Relaxed structures: BaMgAl3

A uniaxial stress strained BaMgAl3 along [100]. Positive strain is tensile. The atoms and the rest of the lattice relaxed, so that the only stress is the imposed one.

BaMgAl3 (I-4m2), relaxed in PBEsol+D3(BJ) (GPAW):
{"group": "I-4m2", "cell": {"a": 4.513, "c": 11.567}, "sites": [["Al", "2d", 0, 0.5, 0.75], ["Al", "4e", 0, 0, 0.3866], ["Ba", "2a", 0, 0, 0], ["Mg", "2c", 0, 0.5, 0.25]]}

BaMgAl3 (I-4m2), relaxed in MS-PBEl (VASP):
{"group": "I-4m2", "cell": {"a": 4.63, "c": 11.835}, "sites": [["Al", "2d", 0, 0.5, 0.75], ["Al", "4e", 0, 0, 0.3862], ["Ba", "2a", 0, 0, 0], ["Mg", "2c", 0, 0.5, 0.25]]}

BaMgAl3 (I-4m2), relaxed in LAK (VASP):
{"group": "I-4m2", "cell": {"a": 4.626, "c": 11.798}, "sites": [["Al", "2d", 0, 0.5, 0.75], ["Al", "4e", 0, 0, 0.3854], ["Ba", "2a", 0, 0, 0], ["Mg", "2c", 0, 0.5, 0.25]]}

BaMgAl3 (I-4m2), relaxed in optB88-vdW (SIESTA):
{"group": "I-4m2", "cell": {"a": 4.645, "c": 11.837}, "sites": [["Al", "2d", 0, 0.5, 0.75], ["Al", "4e", 0, 0, 0.3862], ["Ba", "2a", 0, 0, 0], ["Mg", "2c", 0, 0.5, 0.25]]}

BaMgAl3 (I-4m2), -1% uniaxial strain along [100], relaxed in r2SCAN (our DFT code):
{"group": "Imm2", "cell": {"a": 4.58, "b": 4.634, "c": 11.818}, "sites": [["Al", "2a", 0, 0, 0.2502], ["Al", "2b", 0, 0.5, 0.3863], ["Al", "2b", 0, 0.5, 0.6146], ["Ba", "2b", 0, 0.5, 0.9996], ["Mg", "2a", 0, 0, 0.7494]]}

BaMgAl3 (I-4m2), -1% uniaxial strain along [100], relaxed in PBEsol (our DFT code):
{"group": "Imm2", "cell": {"a": 4.527, "b": 4.581, "c": 11.719}, "sites": [["Al", "2a", 0, 0, 0.3871], ["Al", "2a", 0, 0, 0.6137], ["Al", "2b", 0, 0.5, 0.2503], ["Ba", "2a", 0, 0, 0.9996], ["Mg", "2b", 0, 0.5, 0.7493]]}

BaMgAl3 (I-4m2), -1% uniaxial strain along [100], relaxed in PBEsol+D3(BJ) (GPAW):
{"group": "Imm2", "cell": {"a": 4.468, "b": 4.521, "c": 11.604}, "sites": [["Al", "2a", 0, 0, 0.3872], ["Al", "2a", 0, 0, 0.6135], ["Al", "2b", 0, 0.5, 0.2504], ["Ba", "2a", 0, 0, 0.9996], ["Mg", "2b", 0, 0.5, 0.7492]]}

BaMgAl3 (I-4m2), -1% uniaxial strain along [100], relaxed in MS-PBEl (VASP):
{"group": "Imm2", "cell": {"a": 4.584, "b": 4.639, "c": 11.865}, "sites": [["Al", "2a", 0, 0, 0.3868], ["Al", "2a", 0, 0, 0.6141], ["Al", "2b", 0, 0.5, 0.2502], ["Ba", "2a", 0, 0, 0.9995], ["Mg", "2b", 0, 0.5, 0.7493]]}

BaMgAl3 (I-4m2), -1% uniaxial strain along [100], relaxed in HSE06 (our DFT code):
{"group": "Imm2", "cell": {"a": 4.563, "b": 4.617, "c": 11.826}, "sites": [["Al", "2a", 0, 0, 0.2504], ["Al", "2b", 0, 0.5, 0.3868], ["Al", "2b", 0, 0.5, 0.614], ["Ba", "2b", 0, 0.5, 0.9995], ["Mg", "2a", 0, 0, 0.7493]]}

BaMgAl3 (I-4m2), -1% uniaxial strain along [100], relaxed in optB88-vdW (SIESTA):
{"group": "Imm2", "cell": {"a": 4.599, "b": 4.654, "c": 11.871}, "sites": [["Al", "2a", 0, 0, 0.2502], ["Al", "2b", 0, 0.5, 0.3868], ["Al", "2b", 0, 0.5, 0.6141], ["Ba", "2b", 0, 0.5, 0.9996], ["Mg", "2a", 0, 0, 0.7494]]}

BaMgAl3 (I-4m2), +1% uniaxial strain along [100], relaxed in r2SCAN (our DFT code):
{"group": "Imm2", "cell": {"a": 4.618, "b": 4.672, "c": 11.749}, "sites": [["Al", "2a", 0, 0, 0.386], ["Al", "2a", 0, 0, 0.6149], ["Al", "2b", 0, 0.5, 0.2501], ["Ba", "2a", 0, 0, 0.9995], ["Mg", "2b", 0, 0.5, 0.7494]]}

BaMgAl3 (I-4m2), +1% uniaxial strain along [100], relaxed in PBEsol (our DFT code):
{"group": "Imm2", "cell": {"a": 4.565, "b": 4.619, "c": 11.649}, "sites": [["Al", "2a", 0, 0, 0.2503], ["Al", "2b", 0, 0.5, 0.3867], ["Al", "2b", 0, 0.5, 0.6141], ["Ba", "2b", 0, 0.5, 0.9995], ["Mg", "2a", 0, 0, 0.7493]]}

BaMgAl3 (I-4m2), +1% uniaxial strain along [100], relaxed in PBEsol+D3(BJ) (GPAW):
{"group": "Imm2", "cell": {"a": 4.506, "b": 4.558, "c": 11.532}, "sites": [["Al", "2a", 0, 0, 0.2504], ["Al", "2b", 0, 0.5, 0.3868], ["Al", "2b", 0, 0.5, 0.614], ["Ba", "2b", 0, 0.5, 0.9996], ["Mg", "2a", 0, 0, 0.7492]]}

BaMgAl3 (I-4m2), +1% uniaxial strain along [100], relaxed in MS-PBEl (VASP):
{"group": "Imm2", "cell": {"a": 4.622, "b": 4.676, "c": 11.804}, "sites": [["Al", "2a", 0, 0, 0.3866], ["Al", "2a", 0, 0, 0.6144], ["Al", "2b", 0, 0.5, 0.2501], ["Ba", "2a", 0, 0, 0.9995], ["Mg", "2b", 0, 0.5, 0.7494]]}

BaMgAl3 (I-4m2), +1% uniaxial strain along [100], relaxed in HSE06 (our DFT code):
{"group": "Imm2", "cell": {"a": 4.6, "b": 4.655, "c": 11.767}, "sites": [["Al", "2a", 0, 0, 0.3865], ["Al", "2a", 0, 0, 0.6143], ["Al", "2b", 0, 0.5, 0.2503], ["Ba", "2a", 0, 0, 0.9994], ["Mg", "2b", 0, 0.5, 0.7493]]}

BaMgAl3 (I-4m2), +1% uniaxial strain along [100], relaxed in optB88-vdW (SIESTA):
{"group": "Imm2", "cell": {"a": 4.638, "b": 4.692, "c": 11.806}, "sites": [["Al", "2a", 0, 0, 0.2502], ["Al", "2b", 0, 0.5, 0.3865], ["Al", "2b", 0, 0.5, 0.6144], ["Ba", "2b", 0, 0.5, 0.9995], ["Mg", "2a", 0, 0, 0.7495]]}

BaMgAl3 (I-4m2), +2% uniaxial strain along [100], relaxed in r2SCAN (our DFT code):
{"group": "Imm2", "cell": {"a": 4.612, "b": 4.718, "c": 11.718}, "sites": [["Al", "2a", 0, 0, 0.3863], ["Al", "2a", 0, 0, 0.6155], ["Al", "2b", 0, 0.5, 0.2502], ["Ba", "2a", 0, 0, 0.999], ["Mg", "2b", 0, 0.5, 0.7489]]}

BaMgAl3 (I-4m2), +2% uniaxial strain along [100], relaxed in PBEsol (our DFT code):
{"group": "Imm2", "cell": {"a": 4.558, "b": 4.664, "c": 11.616}, "sites": [["Al", "2a", 0, 0, 0.2506], ["Al", "2b", 0, 0.5, 0.3869], ["Al", "2b", 0, 0.5, 0.6148], ["Ba", "2b", 0, 0.5, 0.999], ["Mg", "2a", 0, 0, 0.7487]]}

BaMgAl3 (I-4m2), +2% uniaxial strain along [100], relaxed in PBEsol+D3(BJ) (GPAW):
{"group": "Imm2", "cell": {"a": 4.499, "b": 4.603, "c": 11.497}, "sites": [["Al", "2a", 0, 0, 0.3869], ["Al", "2a", 0, 0, 0.6146], ["Al", "2b", 0, 0.5, 0.2508], ["Ba", "2a", 0, 0, 0.9991], ["Mg", "2b", 0, 0.5, 0.7485]]}

BaMgAl3 (I-4m2), +2% uniaxial strain along [100], relaxed in MS-PBEl (VASP):
{"group": "Imm2", "cell": {"a": 4.614, "b": 4.723, "c": 11.774}, "sites": [["Al", "2a", 0, 0, 0.3869], ["Al", "2a", 0, 0, 0.615], ["Al", "2b", 0, 0.5, 0.2502], ["Ba", "2a", 0, 0, 0.999], ["Mg", "2b", 0, 0.5, 0.7488]]}

BaMgAl3 (I-4m2), +2% uniaxial strain along [100], relaxed in LAK (VASP):
{"group": "Imm2", "cell": {"a": 4.612, "b": 4.719, "c": 11.731}, "sites": [["Al", "2a", 0, 0, 0.386], ["Al", "2a", 0, 0, 0.6158], ["Al", "2b", 0, 0.5, 0.2502], ["Ba", "2a", 0, 0, 0.9991], ["Mg", "2b", 0, 0.5, 0.7489]]}

BaMgAl3 (I-4m2), +2% uniaxial strain along [100], relaxed in HSE06 (our DFT code):
{"group": "Imm2", "cell": {"a": 4.593, "b": 4.701, "c": 11.737}, "sites": [["Al", "2a", 0, 0, 0.2506], ["Al", "2b", 0, 0.5, 0.3869], ["Al", "2b", 0, 0.5, 0.6149], ["Ba", "2b", 0, 0.5, 0.9989], ["Mg", "2a", 0, 0, 0.7487]]}

BaMgAl3 (I-4m2), +2% uniaxial strain along [100], relaxed in optB88-vdW (SIESTA):
{"group": "Imm2", "cell": {"a": 4.631, "b": 4.738, "c": 11.775}, "sites": [["Al", "2a", 0, 0, 0.3867], ["Al", "2a", 0, 0, 0.615], ["Al", "2b", 0, 0.5, 0.2503], ["Ba", "2a", 0, 0, 0.999], ["Mg", "2b", 0, 0.5, 0.749]]}

BaMgAl3 (I-4m2), +2% uniaxial strain along [100], other dimensions held, relaxed in r2SCAN (our DFT code):
{"group": "Imm2", "cell": {"a": 4.626, "b": 4.718, "c": 11.783}, "sites": [["Al", "2a", 0, 0, 0.3863], ["Al", "2a", 0, 0, 0.6153], ["Al", "2b", 0, 0.5, 0.2502], ["Ba", "2a", 0, 0, 0.9992], ["Mg", "2b", 0, 0.5, 0.7491]]}

BaMgAl3 (I-4m2), +2% uniaxial strain along [100], other dimensions held, relaxed in PBEsol (our DFT code):
{"group": "Imm2", "cell": {"a": 4.573, "b": 4.664, "c": 11.683}, "sites": [["Al", "2a", 0, 0, 0.2505], ["Al", "2b", 0, 0.5, 0.3869], ["Al", "2b", 0, 0.5, 0.6146], ["Ba", "2b", 0, 0.5, 0.9992], ["Mg", "2a", 0, 0, 0.7489]]}

BaMgAl3 (I-4m2), +2% uniaxial strain along [100], other dimensions held, relaxed in PBEsol+D3(BJ) (GPAW):
{"group": "Imm2", "cell": {"a": 4.513, "b": 4.603, "c": 11.568}, "sites": [["Al", "2a", 0, 0, 0.387], ["Al", "2a", 0, 0, 0.6144], ["Al", "2b", 0, 0.5, 0.2507], ["Ba", "2a", 0, 0, 0.9993], ["Mg", "2b", 0, 0.5, 0.7487]]}

BaMgAl3 (I-4m2), +2% uniaxial strain along [100], other dimensions held, relaxed in MS-PBEl (VASP):
{"group": "Imm2", "cell": {"a": 4.63, "b": 4.723, "c": 11.835}, "sites": [["Al", "2a", 0, 0, 0.2502], ["Al", "2b", 0, 0.5, 0.3868], ["Al", "2b", 0, 0.5, 0.6149], ["Ba", "2b", 0, 0.5, 0.9991], ["Mg", "2a", 0, 0, 0.749]]}

BaMgAl3 (I-4m2), +2% uniaxial strain along [100], other dimensions held, relaxed in HSE06 (our DFT code):
{"group": "Imm2", "cell": {"a": 4.609, "b": 4.701, "c": 11.795}, "sites": [["Al", "2a", 0, 0, 0.2505], ["Al", "2b", 0, 0.5, 0.3868], ["Al", "2b", 0, 0.5, 0.6148], ["Ba", "2b", 0, 0.5, 0.999], ["Mg", "2a", 0, 0, 0.7489]]}

BaMgAl3 (I-4m2), +2% uniaxial strain along [100], other dimensions held, relaxed in optB88-vdW (SIESTA):
{"group": "Imm2", "cell": {"a": 4.645, "b": 4.738, "c": 11.838}, "sites": [["Al", "2a", 0, 0, 0.2502], ["Al", "2b", 0, 0.5, 0.3867], ["Al", "2b", 0, 0.5, 0.6148], ["Ba", "2b", 0, 0.5, 0.9991], ["Mg", "2a", 0, 0, 0.7492]]}
